Computed properties of BaRhInSn (R3m)

This crystal was derived from BaPdInSn (R3m) by replacing Pd by Rh.

How was it computed?
Structure relaxed by r2SCAN in our DFT code. Relaxed separately: PBEsol (our DFT code).

Computing times, on virtual CPUs of a shared AMD EPYC server
Method | k-points | One run
r2SCAN (our DFT code) | 10×10×10 | 1.7 min on 1 CPU
PBEsol (our DFT code) | 10×10×10 | 57 s on 1 CPU
SCAN (VASP) | 10×10×10 | not given
TM (VASP) | 10×10×10 | not given
HSE06 (our DFT code) | 8×8×8 | 51 s on 6 CPUs
One run is the wall time to compute the 4-atom cell from scratch, at fixed geometry with those k-points, plus any analysis of its bands, orbitals and charges, which differs between methods.

The plasma energy is the unscreened one, from the bands' slopes on the Fermi surface, which was sampled on a fine grid of its own, and not on the k-mesh. It is not the plasmon's energy, which is shifted by transitions between bands. Among metals that have been measured, Drude fits to optical data mostly come within 10% of such values for simple and noble metals. They are up to about 40% lower for transition metals and their compounds, and lower still for strongly correlated ones. The mean over directions is a root mean square. The resistivity is only the part that phonons cause in a perfect, ordered crystal, by the Boltzmann equation with harmonic phonons and no thermal expansion. In tests, half of 74 compounds measured 1.1 to 2 times r2SCAN's value, or 1.2 to 2.1 times PBEsol's, in part from their defects. A quarter measured more, carbides often several times as much, and a few about a third less than was computed. The mean over directions is the inverse of the mean conductivity, and is near a polycrystal's value.

Where are the atoms?
The crystal is trigonal (R3m). Its primitive cell in extended XYZ format, in Å:
4
Lattice="-2.3312 4.0378 0 2.3312 4.0378 0 -2.3312 -1.3459 -6.0563" pbc="T T T"
Rh -2.331 4.038 -3.219
In -2.331 1.346 -3.733
Sn 0 2.692 -2.385
Ba -2.331 4.038 -0.012

What is known of its stability?
At 0 K, r2SCAN finds no imaginary vibration in a supercell of 256 atoms.

What does the calculation predict?
Property | Method and value
Formation energy (eV/atom) | r2SCAN gives −0.550, PBEsol gives −0.479
Volume per atom (Å³) | r2SCAN gives 28.50, PBEsol gives 27.50
Resistivity from phonons at 300 K (mean over directions), in μΩ cm | r2SCAN gives 52.1, PBEsol gives 47.1
Drude plasma energy (mean over directions), in eV | r2SCAN gives 3.94, PBEsol gives 3.93

It has no band gap in r2SCAN. It has none in HSE06 either.